Relaxed structures: CuBSSe

In CuBSSe, one S atom in 10 was replaced by P, Cl or As. All runs used one cell of 40 atoms, in which the atoms and the lattice relaxed.

CuBSSe (Cc), relaxed in r2SCAN:
{"group": "Cc", "cell": {"a": 7.272, "b": 7.271, "c": 5.847, "beta": 127.08}, "sites": [["B", "4a", 0.0231, 0.385, 0.5005], ["Cu", "4a", 0.0003, 0.1371, 0.9994], ["S", "4a", 0.1164, 0.4019, 0.251], ["Se", "4a", 0.1652, 0.1478, 0.7495]]}

P substituting for S in CuBSSe (Cc), 1 in 10, relaxed in r2SCAN:
40
Lattice="7.1649 3.6361 -4.6962 3.5428 -7.2787 -4.6682 -0.2117 0.0134 -9.3313" pbc="T T T"
B 8.906 -0.825 -16.351
Se 5.417 -6.183 -15.195
Se 9.041 -2.559 -15.199
Cu 6.969 -2.625 -14.021
B 7.134 0.852 -14.016
Se 7.278 -4.697 -12.865
S 6.923 -0.698 -12.853
Se 7.273 2.573 -12.874
S 3.292 -4.344 -12.824
Cu 5.213 -4.65 -11.673
Cu 8.841 -0.992 -11.688
B 5.364 -0.812 -11.682
Cu 5.194 2.657 -11.718
S 1.533 -2.906 -10.484
S 8.798 -2.924 -10.514
Se 5.531 -2.557 -10.54
S 5.156 0.74 -10.535
B 7.235 -2.798 -9.353
Cu 7.056 0.992 -9.353
B 3.597 -6.444 -9.325
Cu 3.468 -2.613 -9.313
B 3.599 0.824 -9.346
Se 3.74 -4.71 -8.183
S 7.019 -4.345 -8.186
Se 7.386 -1.075 -8.179
P 3.401 -0.72 -8.171
S 7.005 2.923 -8.185
B 5.464 -4.475 -7.011
Cu 5.282 -1.012 -7.035
B 1.857 -0.826 -6.992
B 5.445 2.807 -7.025
Se 5.606 1.065 -5.871
S 5.257 -2.935 -5.828
Se 1.968 -2.562 -5.816
S 1.6 0.714 -5.816
Cu 3.562 -6.281 -4.676
B 3.691 -2.807 -4.668
Cu 3.535 1.005 -4.678
Se 3.852 -1.076 -3.514
Cu 1.762 -1.005 -2.347

P substituting for S in CuBSSe (Cc), 1 in 10, relaxed in PBEsol:
40
Lattice="7.1019 3.6032 -4.6882 3.5124 -7.2094 -4.6565 -0.2028 0.0141 -9.3039" pbc="T T T"
B 8.837 -0.81 -16.309
Se 5.372 -6.131 -15.156
Se 8.96 -2.538 -15.162
Cu 6.914 -2.592 -13.984
B 7.079 0.845 -13.982
Se 7.209 -4.645 -12.833
S 3.275 -4.307 -12.788
S 6.873 -0.693 -12.818
Se 7.21 2.559 -12.844
Cu 8.766 -0.987 -11.659
B 5.323 -0.8 -11.654
Cu 5.155 2.631 -11.69
Cu 5.17 -4.608 -11.641
S 1.533 -2.87 -10.453
S 8.729 -2.891 -10.488
Se 5.481 -2.535 -10.515
S 5.121 0.743 -10.507
B 3.569 -6.385 -9.298
B 7.177 -2.772 -9.332
Cu 3.446 -2.593 -9.297
B 3.576 0.822 -9.328
Cu 6.999 0.986 -9.33
Se 3.702 -4.659 -8.16
S 6.963 -4.307 -8.165
Se 7.317 -1.056 -8.163
S 6.951 2.889 -8.164
P 3.38 -0.712 -8.147
B 5.418 -4.429 -6.995
Cu 5.25 -1.016 -7.012
B 1.841 -0.815 -6.972
B 5.4 2.781 -7.009
Se 5.55 1.047 -5.859
S 5.217 -2.903 -5.812
Se 1.947 -2.542 -5.804
S 1.594 0.713 -5.799
Cu 3.533 -6.216 -4.665
B 3.662 -2.781 -4.657
Cu 3.506 1 -4.667
Se 3.811 -1.058 -3.508
Cu 1.748 -0.999 -2.341

Cl substituting for S in CuBSSe (Cc), 1 in 10, spin-polarized, relaxed in r2SCAN:
40
Lattice="7.244 3.6147 -4.7545 3.6058 -7.2919 -4.7331 -0.1576 -0.0106 -9.38" pbc="T T T"
B 9.062 -0.858 -16.514
Se 5.596 -6.221 -15.328
Se 9.177 -2.583 -15.344
Cu 7.15 -2.673 -14.136
B 7.223 0.797 -14.111
Se 7.431 -4.759 -12.981
S 7.035 -0.753 -12.962
Se 7.427 2.527 -12.988
S 3.438 -4.378 -12.883
Cu 5.305 2.688 -11.902
Cu 8.913 -1.142 -11.812
B 5.469 -0.855 -11.807
Cu 5.367 -4.818 -11.748
Se 5.655 -2.601 -10.665
S 5.311 0.753 -10.712
S 8.942 -3.001 -10.591
S 1.565 -2.929 -10.567
Cu 7.314 1.23 -9.69
Cu 3.565 -2.782 -9.572
B 7.349 -2.799 -9.461
B 3.809 0.887 -9.548
B 3.626 -6.387 -9.329
Se 7.543 -1.013 -8.39
Cl 3.618 -0.625 -8.439
S 7.096 -4.347 -8.298
Se 3.793 -4.689 -8.2
S 7.08 2.938 -8.202
B 5.563 -4.478 -7.085
B 5.537 2.759 -7.059
Cu 5.655 -1.063 -7.011
B 1.037 -1.126 -6.346
Se 2.258 -2.695 -6.018
S 5.389 -2.946 -5.891
Se 5.65 1.024 -5.91
S 1.511 0.592 -5.739
Cu 3.523 1.015 -4.754
Cu 3.666 -6.258 -4.719
B 3.823 -2.827 -4.679
Se 3.899 -1.081 -3.571
Cu 1.803 -1.003 -2.367

Cl substituting for S in CuBSSe (Cc), 1 in 10, spin-polarized, relaxed in PBEsol:
40
Lattice="7.1711 3.5723 -4.7348 3.5736 -7.2232 -4.7202 -0.1538 -0.0169 -9.3427" pbc="T T T"
B 8.978 -0.858 -16.451
Se 5.537 -6.181 -15.27
Se 9.085 -2.58 -15.293
Cu 7.086 -2.658 -14.08
B 7.156 0.771 -14.06
Se 7.355 -4.72 -12.933
S 6.97 -0.766 -12.911
Se 7.353 2.494 -12.937
S 3.416 -4.347 -12.832
Cu 8.824 -1.153 -11.77
B 5.414 -0.859 -11.76
Cu 5.257 2.641 -11.85
Cu 5.32 -4.781 -11.702
S 5.268 0.734 -10.664
Se 5.595 -2.599 -10.629
S 8.867 -2.983 -10.547
S 1.558 -2.902 -10.523
Cu 7.253 1.197 -9.653
Cu 3.531 -2.726 -9.518
B 3.772 0.862 -9.504
B 7.28 -2.779 -9.427
B 3.592 -6.33 -9.301
Se 7.464 -0.993 -8.366
Cl 3.575 -0.64 -8.384
S 7.033 -4.314 -8.264
Se 3.748 -4.637 -8.172
S 7.018 2.891 -8.178
B 5.509 -4.436 -7.06
Cu 5.569 -1.053 -7.019
B 5.487 2.723 -7.03
B 1.024 -1.122 -6.322
Se 2.253 -2.681 -6.014
S 5.346 -2.912 -5.872
Se 5.586 0.998 -5.887
S 1.506 0.589 -5.717
Cu 3.633 -6.194 -4.704
B 3.795 -2.804 -4.663
Cu 3.489 1.013 -4.734
Se 3.851 -1.063 -3.561
Cu 1.785 -0.998 -2.363

As substituting for S in CuBSSe (Cc), 1 in 10, relaxed in r2SCAN:
40
Lattice="7.1889 3.6603 -4.7177 3.541 -7.2847 -4.6774 -0.2049 0.0209 -9.3565" pbc="T T T"
B 8.934 -0.801 -16.408
Se 5.437 -6.165 -15.247
Se 9.059 -2.534 -15.247
Cu 6.986 -2.593 -14.072
B 7.159 0.885 -14.055
Se 7.292 -4.666 -12.905
S 3.303 -4.339 -12.852
S 6.947 -0.668 -12.895
Se 7.302 2.608 -12.915
Cu 5.212 2.701 -11.778
Cu 5.226 -4.656 -11.697
B 9.005 -4.451 -11.73
Cu 8.858 -0.972 -11.718
B 5.383 -0.784 -11.728
Se 5.559 -2.536 -10.59
S 5.189 0.784 -10.594
S 1.525 -2.902 -10.527
S 8.821 -2.907 -10.543
B 7.251 -2.781 -9.387
Cu 3.479 -2.695 -9.424
B 3.634 0.895 -9.422
Cu 7.066 1.011 -9.375
B 3.586 -6.448 -9.337
Se 3.732 -4.715 -8.197
S 7.019 -4.328 -8.218
Se 7.413 -1.06 -8.213
As 3.451 -0.738 -8.193
S 7.024 2.946 -8.21
B 5.463 -4.469 -7.038
Cu 5.399 -1.01 -6.964
B 1.82 -0.833 -6.962
Se 5.62 1.097 -5.877
S 5.259 -2.943 -5.831
Se 1.958 -2.572 -5.809
S 1.59 0.715 -5.817
Cu 3.573 -6.283 -4.689
B 3.692 -2.806 -4.67
Cu 3.536 1.019 -4.694
Se 3.858 -1.066 -3.527
Cu 1.765 -0.998 -2.354

As substituting for S in CuBSSe (Cc), 1 in 10, relaxed in PBEsol:
40
Lattice="7.1263 3.6288 -4.7096 3.5087 -7.2152 -4.6664 -0.1964 0.0211 -9.33" pbc="T T T"
B 8.864 -0.786 -16.368
Se 5.389 -6.114 -15.209
Se 8.977 -2.512 -15.211
Cu 6.929 -2.556 -14.038
B 7.105 0.88 -14.022
Se 7.221 -4.612 -12.875
S 6.896 -0.661 -12.862
Se 7.24 2.595 -12.886
S 3.286 -4.303 -12.817
Cu 5.173 2.676 -11.752
Cu 5.181 -4.613 -11.663
B 8.927 -4.406 -11.702
Cu 8.781 -0.965 -11.689
B 5.341 -0.77 -11.7
Se 5.51 -2.513 -10.567
S 5.153 0.788 -10.568
S 1.522 -2.867 -10.499
S 8.751 -2.873 -10.517
B 7.191 -2.755 -9.366
Cu 3.458 -2.675 -9.41
B 3.61 0.894 -9.404
Cu 7.007 1.006 -9.353
B 3.555 -6.39 -9.31
Se 3.691 -4.664 -8.176
S 6.96 -4.29 -8.198
Se 7.345 -1.04 -8.198
As 3.431 -0.73 -8.169
S 6.969 2.913 -8.19
B 5.414 -4.423 -7.023
Cu 5.369 -1.011 -6.938
B 1.805 -0.823 -6.941
Se 5.563 1.081 -5.864
S 5.216 -2.914 -5.814
Se 1.936 -2.553 -5.797
S 1.583 0.715 -5.8
Cu 3.542 -6.216 -4.679
B 3.661 -2.781 -4.659
Cu 3.505 1.015 -4.683
Se 3.816 -1.048 -3.522
Cu 1.751 -0.991 -2.348
